Relaxed structures: Hf3Te2

Biaxial strain was applied to Hf3Te2 in the (001) plane. Positive strain is tensile. The atoms and the rest of the lattice relaxed, so that the only stress is the imposed one.

Hf3Te2 (I4/mmm), relaxed in HSE06+D3(BJ):
{"group": "I4/mmm", "cell": {"a": 3.637, "c": 17.288}, "sites": [["Hf", "2a", 0, 0, 0], ["Hf", "4e", 0, 0, 0.4002], ["Te", "4e", 0, 0, 0.1738]]}

Hf3Te2 (I4/mmm), -1.2% biaxial strain in the (001) plane, relaxed in r2SCAN+D3(BJ):
{"group": "I4/mmm", "cell": {"a": 3.634, "c": 18.324}, "sites": [["Hf", "2a", 0, 0, 0], ["Hf", "4e", 0, 0, 0.4055], ["Te", "4e", 0, 0, 0.1666]]}

Hf3Te2 (I4/mmm), -1.2% biaxial strain in the (001) plane, relaxed in rVV10:
{"group": "I4/mmm", "cell": {"a": 3.679, "c": 18.641}, "sites": [["Hf", "2a", 0, 0, 0], ["Hf", "4e", 0, 0, 0.4074], ["Te", "4e", 0, 0, 0.1668]]}

Hf3Te2 (I4/mmm), -1.2% biaxial strain in the (001) plane, relaxed in HSE06+D3(BJ):
{"group": "I4/mmm", "cell": {"a": 3.594, "c": 17.412}, "sites": [["Hf", "2a", 0, 0, 0], ["Hf", "4e", 0, 0, 0.4004], ["Te", "4e", 0, 0, 0.1741]]}

Hf3Te2 (I4/mmm), +1.2% biaxial strain in the (001) plane, relaxed in r2SCAN+D3(BJ):
{"group": "I4/mmm", "cell": {"a": 3.723, "c": 18.06}, "sites": [["Hf", "2a", 0, 0, 0], ["Hf", "4e", 0, 0, 0.4058], ["Te", "4e", 0, 0, 0.1659]]}

Hf3Te2 (I4/mmm), +1.2% biaxial strain in the (001) plane, relaxed in rVV10:
{"group": "I4/mmm", "cell": {"a": 3.768, "c": 18.305}, "sites": [["Hf", "2a", 0, 0, 0], ["Hf", "4e", 0, 0, 0.408], ["Te", "4e", 0, 0, 0.1664]]}

Hf3Te2 (I4/mmm), +1.2% biaxial strain in the (001) plane, relaxed in HSE06+D3(BJ):
{"group": "I4/mmm", "cell": {"a": 3.681, "c": 17.159}, "sites": [["Hf", "2a", 0, 0, 0], ["Hf", "4e", 0, 0, 0.3999], ["Te", "4e", 0, 0, 0.1737]]}

Hf3Te2 (I4/mmm), +2.4% biaxial strain in the (001) plane, relaxed in r2SCAN+D3(BJ):
{"group": "I4/mmm", "cell": {"a": 3.767, "c": 17.92}, "sites": [["Hf", "2a", 0, 0, 0], ["Hf", "4e", 0, 0, 0.4061], ["Te", "4e", 0, 0, 0.1659]]}

Hf3Te2 (I4/mmm), +2.4% biaxial strain in the (001) plane, relaxed in rVV10:
{"group": "I4/mmm", "cell": {"a": 3.813, "c": 18.156}, "sites": [["Hf", "2a", 0, 0, 0], ["Hf", "4e", 0, 0, 0.4082], ["Te", "4e", 0, 0, 0.1664]]}

Hf3Te2 (I4/mmm), +2.4% biaxial strain in the (001) plane, relaxed in HSE06+D3(BJ):
{"group": "I4/mmm", "cell": {"a": 3.725, "c": 17.012}, "sites": [["Hf", "2a", 0, 0, 0], ["Hf", "4e", 0, 0, 0.3997], ["Te", "4e", 0, 0, 0.1737]]}

Hf3Te2 (I4/mmm), +2.4% biaxial strain in the (001) plane, other dimensions held, relaxed in r2SCAN+D3(BJ):
{"group": "I4/mmm", "cell": {"a": 3.767, "c": 18.193}, "sites": [["Hf", "2a", 0, 0, 0], ["Hf", "4e", 0, 0, 0.4073], ["Te", "4e", 0, 0, 0.1639]]}

Hf3Te2 (I4/mmm), +2.4% biaxial strain in the (001) plane, other dimensions held, relaxed in rVV10:
{"group": "I4/mmm", "cell": {"a": 3.813, "c": 18.472}, "sites": [["Hf", "2a", 0, 0, 0], ["Hf", "4e", 0, 0, 0.4096], ["Te", "4e", 0, 0, 0.1642]]}

Hf3Te2 (I4/mmm), +2.4% biaxial strain in the (001) plane, other dimensions held, relaxed in HSE06+D3(BJ):
{"group": "I4/mmm", "cell": {"a": 3.725, "c": 17.287}, "sites": [["Hf", "2a", 0, 0, 0], ["Hf", "4e", 0, 0, 0.401], ["Te", "4e", 0, 0, 0.1719]]}
